Relaxed structures: Sc3Al2N5

In Sc3Al2N5, one Al atom in 8 was replaced by Ge, Cd or In. All runs used one cell of 40 atoms, in which the atoms and the lattice relaxed.

Ge substituting for Al in Sc3Al2N5 (R-3m), 1 in 8, relaxed in PBE (VASP):
{"group": "R3m", "cell": {"a": 6.154, "c": 37.833}, "sites": [["Al", "3a", 0, 0, 0.1998], ["Al", "9b", 0.0007, 0.5003, 0.8023], ["Al", "9b", 0.0018, 0.5009, 0.1985], ["Ge", "3a", 0, 0, 0.8015], ["N", "3a", 0, 0, 0.106], ["N", "3a", 0, 0, 0.298], ["N", "3a", 0, 0, 0.4999], ["N", "3a", 0, 0, 0.702], ["N", "3a", 0, 0, 0.894], ["N", "9b", 0.0002, 0.5001, 0.298], ["N", "9b", 0.0011, 0.5006, 0.8938], ["N", "9b", 0.0032, 0.5016, 0.4997], ["N", "9b", 0.1668, 0.3336, 0.4395], ["N", "9b", 0.1669, 0.3339, 0.0354], ["Sc", "3a", 0, 0, 0.4025], ["Sc", "3a", 0, 0, 0.597], ["Sc", "3a", 0, 0, 0.9997], ["Sc", "9b", 0.0007, 0.5004, 0.597], ["Sc", "9b", 0.1667, 0.3335, 0.3331], ["Sc", "9b", 0.1676, 0.3352, 0.7359]]}

Cd substituting for Al in Sc3Al2N5 (R-3m), 1 in 8, spin-polarized, relaxed in PBE (VASP):
{"group": "R3m", "cell": {"a": 6.221, "c": 37.886}, "sites": [["Al", "3a", 0, 0, 0.8017], ["Al", "9b", 0.0006, 0.5003, 0.1977], ["Al", "9b", 0.1678, 0.3356, 0.1351], ["Cd", "3a", 0, 0, 0.1981], ["N", "3a", 0, 0, 0.1057], ["N", "3a", 0, 0, 0.298], ["N", "3a", 0, 0, 0.4992], ["N", "3a", 0, 0, 0.7018], ["N", "3a", 0, 0, 0.895], ["N", "9b", 0.0002, 0.5001, 0.7017], ["N", "9b", 0.0023, 0.5012, 0.1044], ["N", "9b", 0.0232, 0.5116, 0.4979], ["N", "9b", 0.1678, 0.3357, 0.6323], ["N", "9b", 0.1786, 0.3572, 0.2296], ["Sc", "3a", 0, 0, 0.0004], ["Sc", "3a", 0, 0, 0.4034], ["Sc", "3a", 0, 0, 0.5987], ["Sc", "9b", 0.0004, 0.5002, 0.4036], ["Sc", "9b", 0.0006, 0.5003, 0.5965], ["Sc", "9b", 0.0008, 0.5004, 0.0004]]}

In substituting for Al in Sc3Al2N5 (R-3m), 1 in 8, relaxed in PBE (VASP):
{"group": "R3m", "cell": {"a": 6.215, "c": 37.881}, "sites": [["Al", "3a", 0, 0, 0.1977], ["Al", "9b", 0.0055, 0.5028, 0.1989], ["Al", "9b", 0.1669, 0.3337, 0.1354], ["In", "3a", 0, 0, 0.8026], ["N", "3a", 0, 0, 0.105], ["N", "3a", 0, 0, 0.2981], ["N", "3a", 0, 0, 0.5006], ["N", "3a", 0, 0, 0.7018], ["N", "3a", 0, 0, 0.8944], ["N", "9b", 0.002, 0.501, 0.7011], ["N", "9b", 0.0168, 0.5084, 0.104], ["N", "9b", 0.1667, 0.3334, 0.6316], ["N", "9b", 0.168, 0.3359, 0.2286], ["N", "9b", 0.1758, 0.3516, 0.835], ["Sc", "3a", 0, 0, 0.4024], ["Sc", "3a", 0, 0, 0.5971], ["Sc", "3a", 0, 0, 0.9996], ["Sc", "9b", 0, 0.5, 0.9997], ["Sc", "9b", 0.1668, 0.3337, 0.9298], ["Sc", "9b", 0.1675, 0.335, 0.7362]]}
